Relaxed structures: LaCrAsS

In LaCrAsS, every La atom was replaced by Y, Ce or Lu. Each began in the structure of LaCrAsS, and the atoms and the lattice relaxed within its symmetry.

YCrAsS (P4/nmm), held on the lattice of LaCrAsS, spin-polarized, relaxed in PBEsol:
{"group": "P4/nmm", "origin": 2, "cell": {"a": 4.529, "c": 8.504}, "sites": [["As", "2c", 0.25, 0.25, 0.3772], ["Cr", "2b", 0.25, 0.75, 0.5], ["S", "2a", 0.25, 0.75, 0], ["Y", "2c", 0.25, 0.25, 0.8308]]}
